Computed properties of Y2BiCu3O6 (C2/m)

This crystal was built from YCuO2 (R-3m) by replacing 33.3% of the Y by Bi in an ordered pattern.

How was it computed?
VASP relaxed the cell in HSE06, with PBE PAW potentials (O, Cu, Y_sv, Bi_d), a 520 eV cutoff, Gaussian smearing of 0.02 eV, 25% exact exchange screened at 0.2 1/Å, and energies, forces and stresses corrected to twice the k-points along each axis by r2SCAN's change. A copy was also relaxed with r2SCAN (VASP).

Computing times, on virtual CPUs of a shared Intel Xeon server
Method | k-points | One run
HSE06 (VASP) | 2×2×2 | 3.9 min on 8 CPUs
r2SCAN (VASP) | 5×5×5 | 4.3 min on 16 CPUs
mBEEF (VASP) | 5×5×5 | 6.2 min on 8 CPUs
One run is the wall time to compute the 12-atom cell from scratch, at fixed geometry with those k-points, plus any analysis of its bands, orbitals and charges, which differs between methods. Semilocal runs correct the energies, forces and stresses of HSE06 (VASP) for a coarse k-mesh, and a single run's time leaves them out.

Spin-orbit coupling is left out of the properties listed below, though the crystal holds Bi. The HSE06 k-mesh is coarse, which can put its gap about 0.1 eV off.

Where are the atoms?
The crystal is monoclinic (C2/m). Its primitive cell in extended XYZ format, in Å:
12
Lattice="1.7855 1.0309 5.7562 -5.3537 -3.091 -0.0012 5.3534 -3.0904 0.0006" pbc="T T T"
O 0 -4.044 1.053
O 1.851 -1.069 1.053
O -1.853 -1.07 1.054
O -0.066 -4.082 4.703
O 1.785 -1.107 4.703
O -1.715 -0.99 4.701
Cu -0.029 -4.07 2.878
Cu 1.814 -1.081 2.878
Cu -1.784 -1.03 2.878
Bi 0 0 0
Y 1.785 -3.091 0
Y -1.785 -3.09 -0.001

What does the calculation predict?
Band gap (eV): HSE06 gives 3.69, r2SCAN gives 2.58
Formation energy (eV/atom): HSE06 gives −2.016, r2SCAN gives −2.073
Volume per atom (Å³): HSE06 gives 15.87, r2SCAN gives 15.90

In HSE06 the gap is nearly direct in this ordered cell; the valence edge is mainly Cu d and O p.

What is known of its stability?
At 0 K, the machine-learned potential SevenNet-0+D3(BJ) finds no imaginary vibration at the zone centre. Its HSE06 energy of mixing from YCuO2 and BiCuO2 in the R-3m structure is −11 meV/atom.